Sr5Cd4Al (P4/mmm)

The starting structure is that of Sr5Cd4Zn (P4/mmm), with Zn replaced by Al.

We optimised the atoms and lattice with plane-wave PBEsol in GPAW, keeping the symmetry. For comparison we relaxed it with the machine-learned potential SevenNet-l3i5 and PBE+rVV10L (VASP).

Computing times, on virtual CPUs of a shared server
Method | k-points | One run
PBEsol (GPAW) | 9×9×2 | 3.1 min on 4 CPUs
PBE+rVV10L (VASP) | 9×9×2 | not given
SevenNet-l3i5 | n/a | under 1 s on 1 CPU
One run is the wall time to compute the 10-atom cell from scratch, at fixed geometry with those k-points, plus any analysis of its bands, orbitals and charges, which differs between methods.

The density of states is a broadened average over interpolated bands, and can be 20% or more from the value at the Fermi level itself.

data_Sr5Cd4Al
_symmetry_space_group_name_H-M 'P4/mmm'
_symmetry_Int_Tables_number 123
_cell_length_a 3.968
_cell_length_b 3.968
_cell_length_c 19.726
_cell_angle_alpha 90
_cell_angle_beta 90
_cell_angle_gamma 90
loop_
_atom_site_label
_atom_site_fract_x
_atom_site_fract_y
_atom_site_fract_z
Al1 0 0 0
Sr1 0.5 0.5 0.0959
Sr2 0.5 0.5 0.2972
Sr3 0.5 0.5 0.5
Cd1 0 0 0.1951
Cd2 0 0 0.3994

Property | PBEsol | SevenNet-l3i5 | PBE+rVV10L
Formation energy (eV/atom) | −0.263 | −0.287 | −0.281
Volume per atom (Å³) | 31.06 | 33.15 | 32.30
Bulk modulus (GPa) | n/a | 24 | n/a
Density of states at E_F (states/eV per atom) | 0.67 | n/a | 0.69
Shear modulus (GPa) | n/a | 14 | n/a
Highest phonon at Γ (cm⁻¹) | n/a | 130 | n/a

It has no band gap in PBEsol, and the states at the Fermi level are mainly Cd p and Sr d. Local-orbital PBEsol in the program SIESTA disagrees on the highest TO phonon at Γ, giving 191 cm⁻¹.

At 0 K, local-orbital PBEsol in the program SIESTA finds no imaginary vibration at the zone centre, though SevenNet-l3i5 finds it unstable, with imaginary vibration in a supercell of 40 atoms (down to 37i cm⁻¹).